AgOsCa2O6 (Fm-3m)

AgOsCa2O6 was derived from LiOsPb2O6 (Fm-3m; itself made from Ba2LiOsO6 by substitution) by replacing Pb by Ca, then replacing Li by Ag.

PBE: plane-wave DFT (VASP), gave the structure
MACE-MPA-0: machine-learned potential, relaxed for itself

Computing times, on virtual CPUs of a shared Intel Xeon (Granite Rapids) server
Method | k-points | One run
PBE (VASP) | 7×7×7 | 2.7 min on 2 CPUs
MACE-MPA-0 | n/a | under 1 s on 1 CPU
One run is the wall time to compute the 10-atom cell from scratch, at fixed geometry with those k-points, plus any analysis of its bands, orbitals and charges, which differs between methods.

A machine-learned potential finds that this structure, once disturbed, distorts and gains at least 295 meV per atom. The density of states is a broadened average over interpolated bands, and can be 20% or more from the value at the Fermi level itself. PBE often misses the gap of magnetic compounds like this one. The spins were started parallel, and another order may lie lower.

The crystal is cubic (Fm-3m). Its primitive cell in JSON:
{"lattice_angstrom": [[0.0, 4.108, 4.108], [4.108, 0.0, 4.108], [4.108, 4.108, 0.0]], "species": ["Ag", "O", "O", "O", "O", "O", "O", "Os", "Ca", "Ca"], "fractional": [[0.5, 0.5, 0.5], [0.2318, 0.7682, 0.2318], [0.7682, 0.7682, 0.2318], [0.7682, 0.2318, 0.7682], [0.2318, 0.2318, 0.7682], [0.2318, 0.7682, 0.7682], [0.7682, 0.2318, 0.2318], [0.0, 0.0, 0.0], [0.75, 0.75, 0.75], [0.25, 0.25, 0.25]]}

Formation energy (eV/atom): PBE gives −1.402, MACE-MPA-0 gives −1.566
Spin moment per atom (μB): PBE gives 0.14
Volume per atom (Å³): PBE gives 13.87, MACE-MPA-0 gives 14.15
Density of states at E_F (states/eV per atom): PBE gives 0.76

It has no band gap in PBE, and the states at the Fermi level are mainly Os d, O p and Ag d. r2SCAN in our DFT code has no result, as its electronic state failed the program's own checks.

At 0 K, MACE-MPA-0 finds it unstable, with imaginary vibration at the zone centre (down to 266i cm⁻¹).